BaCd2S3 (Immm)

BaCd2S3 was derived from BaSr2S3 (Immm) by replacing Sr by Cd.

The geometry is from r2SCAN (our DFT code, 500 eV cutoff) under symmetry constraints. Values from the hybrid HSE06 (our DFT code), PBEsol (our DFT code) and the machine-learned potential PET-OMat-S follow a separate relaxation.

Computing times, on virtual CPUs of a shared AMD EPYC server
Method | k-points | One run
r2SCAN (our DFT code) | 7×7×7 | 80 s on 1 CPU
PBEsol (our DFT code) | 7×7×7 | 42 s on 1 CPU
TPSS (Quantum ESPRESSO) | 7×7×7 | not given
HSEsol (our DFT code) | 4×4×4 | 64 s on 1 CPU
HSE06 (our DFT code) | 4×4×4 | 67 s on 1 CPU
PET-OMat-S | n/a | under 1 s on 1 CPU
One run is the wall time to compute the 6-atom cell from scratch, at fixed geometry with those k-points, plus any analysis of its bands, orbitals and charges, which differs between methods. Semilocal runs correct the energies, forces and stresses of HSEsol (our DFT code) and HSE06 (our DFT code) for a coarse k-mesh, and a single run's time leaves them out.

A machine-learned potential finds that this structure, once disturbed, distorts and gains at least 117 meV per atom. The formation energy's elemental references include the S8 molecule. The HSE06 k-mesh is coarse, which can put its gap about 0.05 eV off.

The crystal is orthorhombic (Immm). Its primitive cell in POSCAR format:
BaCd2S3
1.0
-4.0146 0 0
0 6.0504 0
2.0073 -3.0252 -6.0411
S Cd Ba
3 2 1
Direct
0 0.5 0
0.3071 0.8071 0.6142
0.6929 0.1929 0.3858
0.6673 0.6673 0.3346
0.3327 0.3327 0.6654
0 0 0

Ba has 6 S at 3.03 to 3.08 Å; Cd has 6 S at 2.62 to 3.04 Å.

Property | r2SCAN | HSE06 | PBEsol | PET-OMat-S
Band gap (eV) | 1.39 | 1.83 | 0.81 | n/a
Formation energy (eV/atom) | −1.233 | −1.136 | −1.029 | −0.967
Volume per atom (Å³) | 24.46 | 24.39 | 23.52 | 25.16
Harmonic-mean electron mass (m_e) | 0.177 | 0.175 | 0.146 | n/a
Harmonic-mean hole mass (m_e) | n/a | n/a | 0.54 | n/a
Long-wavelength refractive index | 2.58 | n/a | n/a | n/a
Highest TO phonon at Γ (cm⁻¹) | 261 | 260 | 262 | 246

In r2SCAN the valence edge is mainly S p; the conduction edge is mainly Cd s and S s.

At 0 K, r2SCAN finds it unstable, with imaginary vibration at the zone centre (down to 128i cm⁻¹).